Relaxed structures: CdZnO2

Films of CdZnO2 with (010) faces were cut to different thicknesses. Each has the bulk's composition, and bare surfaces. Indices refer to the conventional cell of the ordered crystal (Cm). The in-plane lattice was held at the bulk's, and all atoms relaxed.

CdZnO2 (Cm), relaxed in PBE (Quantum ESPRESSO):
{"group": "Cm", "cell": {"a": 11.392, "b": 3.415, "c": 6.029, "beta": 99.71}, "sites": [["Cd", "2a", 0.0053, 0.5, 0.5172], ["Cd", "2a", 0.2464, 0.5, 0.2395], ["O", "2a", 0.1718, 0, 0.0257], ["O", "2a", 0.2041, 0.5, 0.5868], ["O", "2a", 0.4312, 0, 0.8362], ["O", "2a", 0.4439, 0.5, 0.2941], ["Zn", "2a", 0.253, 0, 0.7559], ["Zn", "2a", 0.4943, 0.5, 0.9946]]}

The (010) surface of CdZnO2 (Cm), 3.4 Å film, relaxed in PBE (Quantum ESPRESSO):
16
Lattice="6.0286 0.0014 0 -1.9248 11.2276 0 0 0 14.7112" pbc="T T F"
O 2.84 2.099 5.768
Cd 1.069 3.127 6.288
Cd 3.42 0.146 6.361
O 3.098 10.01 6.586
O 0.982 5.162 6.81
O 5.549 1.743 6.855
Zn 4.028 2.91 7.025
Zn 0.305 0.072 7.221
Zn -0.658 5.685 7.491
Zn 3.065 8.524 7.686
O 4.587 7.357 7.856
O 0.02 10.775 7.901
O 4.061 4.396 8.125
Cd 2.458 5.76 8.35
Cd 0.106 8.741 8.423
O 1.877 7.713 8.944

The (010) surface of CdZnO2 (Cm), 5.1 Å film, relaxed in PBE (Quantum ESPRESSO):
24
Lattice="6.0286 0.0014 0 -1.9248 11.2276 0 0 0 16.4223" pbc="T T F"
O 0.787 4.92 6.437
O 3.021 2.221 6.534
O -1.152 7.534 6.476
Cd 3.29 0.141 6.6
Cd 0.996 2.831 6.612
O 3.216 10.384 6.557
Zn -0.881 5.702 6.764
Zn 3.32 8.523 6.769
O -0.269 1.9 8.211
Zn 3.952 2.813 8.211
O 4.081 4.808 8.211
Cd 2.002 5.581 8.211
O 2.142 7.796 8.211
Cd 0.032 8.401 8.211
O -0.018 10.6 8.211
Zn 4.112 11.144 8.211
Zn -0.881 5.702 9.658
Zn 3.32 8.523 9.653
Cd 3.29 0.141 9.822
Cd 0.996 2.831 9.81
O 3.021 2.221 9.888
O -1.152 7.534 9.946
O 3.216 10.384 9.865
O 0.787 4.92 9.985

The (010) surface of CdZnO2 (Cm), 6.8 Å film, relaxed in PBE (Quantum ESPRESSO):
32
Lattice="6.0286 0.0014 0 -1.9248 11.2276 0 0 0 18.1335" pbc="T T F"
O 0.818 4.953 6.361
O 3.065 2.228 6.516
O -1.204 7.515 6.489
Cd 1.047 2.865 6.624
O 3.189 10.387 6.587
Cd 3.252 0.136 6.69
Zn -0.843 5.698 6.817
Zn 3.296 8.536 6.872
Cd 2.086 5.609 8.038
Zn 4.03 2.812 8.133
Cd 0.002 8.383 8.135
O -0.193 1.934 8.182
O 4.149 4.811 8.241
O -0.053 10.586 8.236
Zn 4.085 11.174 8.177
O 2.127 7.818 8.279
O 3.09 2.204 9.855
O 0.909 4.972 9.897
O 3.187 10.425 9.892
Cd 0.965 2.769 9.998
Zn 5.047 5.561 9.957
O -1.155 7.548 9.951
Zn 3.067 8.426 10
Cd 1.124 11.223 10.096
Zn 0.12 0.084 11.317
Zn 4.258 2.922 11.261
Cd 2.289 5.75 11.443
O 4.151 4.773 11.546
Cd 0.085 8.479 11.51
O -0.242 1.901 11.644
O 2.103 7.842 11.618
O -0.144 10.567 11.772

The (010) surface of CdZnO2 (Cm), 8.6 Å film, relaxed in PBE (Quantum ESPRESSO):
40
Lattice="6.0286 0.0014 0 -1.9248 11.2276 0 0 0 19.8447" pbc="T T F"
O 0.805 4.958 6.395
O -1.178 7.521 6.465
Cd 3.319 0.189 6.608
O 3.05 2.267 6.555
Cd 1.019 2.869 6.618
O 3.215 10.385 6.588
Zn -0.862 5.704 6.825
Zn 3.32 8.53 6.842
Cd 2.048 5.602 8.11
Cd 0.029 8.395 8.126
O -0.014 10.604 8.142
O -0.232 1.912 8.16
Zn 3.994 2.824 8.211
Zn 4.111 11.151 8.206
O 4.127 4.824 8.255
O 2.154 7.82 8.261
Cd 3.105 0.002 9.922
O 3.089 2.239 9.922
Cd 0.907 2.723 9.922
O 0.875 4.942 9.922
Zn 5.013 5.571 9.922
O -1.087 7.569 9.922
Zn 3.13 8.414 9.922
O 3.269 10.43 9.922
Zn 3.994 2.824 11.634
O 4.127 4.824 11.59
O 2.154 7.82 11.584
Zn 4.111 11.151 11.639
O -0.232 1.912 11.684
Cd 2.048 5.602 11.734
Cd 0.029 8.395 11.718
O -0.014 10.604 11.703
Zn -0.862 5.704 13.019
Zn 3.32 8.53 13.002
Cd 3.319 0.189 13.236
Cd 1.019 2.869 13.226
O 3.05 2.267 13.289
O 3.215 10.385 13.256
O -1.178 7.521 13.38
O 0.805 4.958 13.45
